Tetragonal Be2ZnHgSe4 from first principles

Be2ZnHgSe4 was derived from Be2CdHgTe4 (I-4; itself made from CdTe by substitution) by replacing Te by Se, then replacing Cd by Zn.

Method
r2SCAN: meta-GGA DFT (our DFT code), gave the structure
HSE06: hybrid DFT (VASP), at the r2SCAN geometry
PBEsol: plane-wave DFT (our DFT code), relaxed for itself

Computing times, on virtual CPUs of a shared AMD EPYC server
Method | k-points | One run
r2SCAN (our DFT code) | 7×7×7 | 92 s on 1 CPU
PBEsol (our DFT code) | 7×7×7 | 75 s on 1 CPU
GLLB-SC (GPAW) | 7×7×7 | not given
mTASK (VASP) | 7×7×7 | not given
SOGGA11-X (VASP) | 4×4×4 | not given
HSE06 (VASP) | 4×4×4 | not given
One run is the wall time to compute the 8-atom cell from scratch, at fixed geometry with those k-points, plus any analysis of its bands, orbitals and charges, which differs between methods.

Spin-orbit coupling is left out of the properties listed below, though the crystal holds Hg.

Structure
The crystal is tetragonal (I-4). Its primitive cell in fractional coordinates:
a, b, c = 6.691, 6.691, 6.691 Å; α, β, γ = 130.67°, 130.67°, 72.34°
Be 0 0 0
Be 0.25 0.75 0.5
Zn 0.75 0.25 0.5
Se 0.1036 0.6654 0.0319
Se 0.6335 0.0717 0.9681
Se 0.9283 0.8964 0.5618
Se 0.3346 0.3665 0.4382
Hg 0.5 0.5 0

Be has 4 Se at 2.24 to 2.26 Å; Zn has 4 Se at 2.47 Å; Hg has 4 Se at 2.64 Å.

Properties
Property | r2SCAN | HSE06 | PBEsol
Band gap (eV) | 2.04 | 2.57 | 1.59
Formation energy (eV/atom) | −0.717 | n/a | −0.596
Volume per atom (Å³) | 21.05 | n/a | 20.62
Mean static permittivity | 11.1 | n/a | 11.5
Bulk modulus (GPa) | n/a | n/a | 68
Harmonic-mean electron mass (m_e) | 0.188 | n/a | 0.155

In r2SCAN the gap is direct; the valence edge is mainly Se p; the conduction edge is mainly Hg s and Se s. SOGGA11-X typically makes a semiconductor's gap 1.6 eV too wide. The hybrid SOGGA11-X in the program VASP disagrees on the band gap, giving 4.34 eV.

Stability
At 0 K, r2SCAN finds no imaginary vibration at the zone centre.